Relaxed structures: Ti2SiGe3

The Ge and Si atoms of Ti2SiGe3 were arranged in different patterns on the sites that they share. All patterns used one cell of 12 atoms with 8 of these sites, and the atoms and the lattice relaxed.

Ti2SiGe3 (Pc), relaxed in r2SCAN (VASP):
{"group": "Pc", "cell": {"a": 6.089, "b": 4.976, "c": 6.085, "beta": 91.15}, "sites": [["Ge", "2a", 0.3268, 0.1319, 0.3325], ["Ge", "2a", 0.6657, 0.1222, 0.6661], ["Ge", "2a", 0.8384, 0.3817, 0.3328], ["Si", "2a", 0.1656, 0.3725, 0.6652], ["Ti", "2a", 0.0021, 0.1268, 0.9983], ["Ti", "2a", 0.4938, 0.3769, 0.9976]]}

Ti2SiGe3 (Pc), relaxed in PBEsol (VASP):
{"group": "Pc", "cell": {"a": 6.052, "b": 4.94, "c": 6.049, "beta": 91.55}, "sites": [["Ge", "2a", 0.3262, 0.1314, 0.3315], ["Ge", "2a", 0.666, 0.1222, 0.6666], ["Ge", "2a", 0.8373, 0.3812, 0.332], ["Si", "2a", 0.1669, 0.3724, 0.6664], ["Ti", "2a", 0.0016, 0.1267, 0.9982], ["Ti", "2a", 0.4943, 0.3768, 0.9977]]}

Ti2SiGe3 (Pc), relaxed in PBE (CP2K):
{"group": "Pc", "cell": {"a": 6.14, "b": 5.022, "c": 6.137, "beta": 91.21}, "sites": [["Ge", "2a", 0.3244, 0.1328, 0.3305], ["Ge", "2a", 0.6676, 0.1217, 0.6681], ["Ge", "2a", 0.8367, 0.3825, 0.3307], ["Si", "2a", 0.1682, 0.372, 0.6678], ["Ti", "2a", 0.0028, 0.1275, 0.9982], ["Ti", "2a", 0.4926, 0.3775, 0.9971]]}

Ti2SiGe3 (C222), relaxed in r2SCAN (VASP):
{"group": "C222", "cell": {"a": 8.521, "b": 8.695, "c": 4.975}, "sites": [["Ge", "4e", 0.1701, 0, 0], ["Ge", "8l", 0.0838, 0.2524, 0.7464], ["Si", "4f", 0.162, 0.5, 0.5], ["Ti", "2b", 0, 0.5, 0], ["Ti", "2d", 0, 0, 0.5], ["Ti", "4k", 0.25, 0.25, 0.2537]]}

Ti2SiGe3 (C222), relaxed in PBEsol (VASP):
{"group": "C222", "cell": {"a": 8.44, "b": 8.673, "c": 4.94}, "sites": [["Ge", "4e", 0.1706, 0, 0], ["Ge", "8l", 0.0829, 0.2523, 0.7467], ["Si", "4f", 0.1638, 0.5, 0.5], ["Ti", "2b", 0, 0.5, 0], ["Ti", "2d", 0, 0, 0.5], ["Ti", "4k", 0.25, 0.25, 0.2535]]}

Ti2SiGe3 (C222), relaxed in PBE (CP2K):
{"group": "C222", "cell": {"a": 8.587, "b": 8.773, "c": 5.022}, "sites": [["Ge", "4e", 0.1724, 0, 0], ["Ge", "8l", 0.0817, 0.2527, 0.7458], ["Si", "4f", 0.1648, 0.5, 0.5], ["Ti", "2b", 0, 0.5, 0], ["Ti", "2d", 0, 0, 0.5], ["Ti", "4k", 0.25, 0.25, 0.2549]]}

Ti2SiGe3 (C2221), relaxed in r2SCAN (VASP):
{"group": "C222_1", "cell": {"a": 8.524, "b": 8.696, "c": 4.975}, "sites": [["Ge", "4a", 0.0863, 0, 0.5], ["Ge", "8c", 0.1663, 0.2532, 0.7603], ["Si", "4a", 0.0795, 0.5, 0], ["Ti", "4a", 0.2456, 0.5, 0.5], ["Ti", "4b", 0, 0.2538, 0.25]]}

Ti2SiGe3 (C2221), relaxed in PBEsol (VASP):
{"group": "C222_1", "cell": {"a": 8.442, "b": 8.673, "c": 4.939}, "sites": [["Ge", "4a", 0.0858, 0, 0.5], ["Ge", "8c", 0.1671, 0.2531, 0.7598], ["Si", "4a", 0.0784, 0.5, 0], ["Ti", "4a", 0.2462, 0.5, 0.5], ["Ti", "4b", 0, 0.2534, 0.25]]}

Ti2SiGe3 (C2221), relaxed in PBE (CP2K):
{"group": "C222_1", "cell": {"a": 8.593, "b": 8.775, "c": 5.02}, "sites": [["Ge", "4a", 0.0845, 0, 0.5], ["Ge", "8c", 0.1683, 0.2534, 0.7615], ["Si", "4a", 0.0767, 0.5, 0], ["Ti", "4a", 0.2445, 0.5, 0.5], ["Ti", "4b", 0, 0.2546, 0.25]]}
